Relaxed structures: LaY2Fe9

In LaY2Fe9, every La atom was replaced by Pr or Lu. Each began in the structure of LaY2Fe9, and the atoms and the lattice relaxed within its symmetry.

LaY2Fe9 (R-3m), spin-polarized, relaxed in PBEsol (VASP):
{"group": "R-3m", "cell": {"a": 5.032, "c": 24.008}, "sites": [["Fe", "3b", 0, 0, 0.5], ["Fe", "6c", 0, 0, 0.3321], ["Fe", "18h", 0.0012, 0.5006, 0.083], ["La", "3a", 0, 0, 0], ["Y", "6c", 0, 0, 0.1419]]}

LuY2Fe9 (R-3m), spin-polarized, relaxed in PBEsol (VASP):
{"group": "R-3m", "cell": {"a": 4.951, "c": 23.806}, "sites": [["Fe", "3b", 0, 0, 0.5], ["Fe", "6c", 0, 0, 0.3328], ["Fe", "18h", 0.0001, 0.5, 0.9196], ["Lu", "3a", 0, 0, 0], ["Y", "6c", 0, 0, 0.1416]]}
